Relaxed structures: TaCuS2

Superlattices of TaCuS2 and TaAgS2 were built with (0001) interfaces. Each has n planes of Cu and then n of Ag, and n was varied. Indices refer to the conventional cell of the ordered crystal (P63mc). Each stands free: its atoms and lattice relaxed, so the two kinds of layer share one in-plane lattice. The two pure crystals are given unstrained, in the same structure.

Ta2CuAgS4 (P3m1), 2 + 2 superlattice, relaxed in PBE (VASP):
{"group": "P3m1", "cell": {"a": 3.364, "c": 28.428}, "sites": [["Ag", "1a", 0, 0, 0.0041], ["Ag", "1c", "2/3", "1/3", 0.2687], ["Cu", "1a", 0, 0, 0.525], ["Cu", "1c", "2/3", "1/3", 0.76], ["S", "1a", 0, 0, 0.3378], ["S", "1a", 0, 0, 0.4474], ["S", "1a", 0, 0, 0.8064], ["S", "1a", 0, 0, 0.9173], ["S", "1c", "2/3", "1/3", 0.0729], ["S", "1c", "2/3", "1/3", 0.1825], ["S", "1c", "2/3", "1/3", 0.5715], ["S", "1c", "2/3", "1/3", 0.6822], ["Ta", "1a", 0, 0, 0.1283], ["Ta", "1a", 0, 0, 0.6278], ["Ta", "1c", "2/3", "1/3", 0.393], ["Ta", "1c", "2/3", "1/3", 0.8631]]}

TaAgS2 (P63mc), unstable to distortion according to a learned potential, relaxed in PBE (VASP):
{"group": "P6_3mc", "cell": {"a": 3.349, "c": 15.099}, "sites": [["Ag", "2b", "1/3", "2/3", 0.5226], ["S", "2b", "1/3", "2/3", 0.1532], ["S", "2b", "1/3", "2/3", 0.3603], ["Ta", "2b", "1/3", "2/3", 0.7579]]}
